Relaxed structures: ReSTe

In ReSTe, every Re atom was replaced by Mo or W. Each began in the structure of ReSTe, and the atoms and the lattice relaxed within its symmetry.

ReSTe (R3m), unstable to distortion according to a learned potential, relaxed in optB88-vdW (CP2K):
{"group": "R3m", "cell": {"a": 3.35, "c": 20.053}, "sites": [["Re", "3a", 0, 0, 0.0111], ["S", "3a", 0, 0, 0.7471], ["Te", "3a", 0, 0, 0.5758]]}

WSTe (R3m), relaxed in optB88-vdW (CP2K):
{"group": "R3m", "cell": {"a": 3.399, "c": 19.906}, "sites": [["S", "3a", 0, 0, 0.7484], ["Te", "3a", 0, 0, 0.5776], ["W", "3a", 0, 0, 0.008]]}

WSTe (R3m), held on the lattice of ReSTe, relaxed in optB88-vdW (CP2K):
{"group": "R3m", "cell": {"a": 3.35, "c": 20.051}, "sites": [["S", "3a", 0, 0, 0.7487], ["Te", "3a", 0, 0, 0.5773], ["W", "3a", 0, 0, 0.008]]}
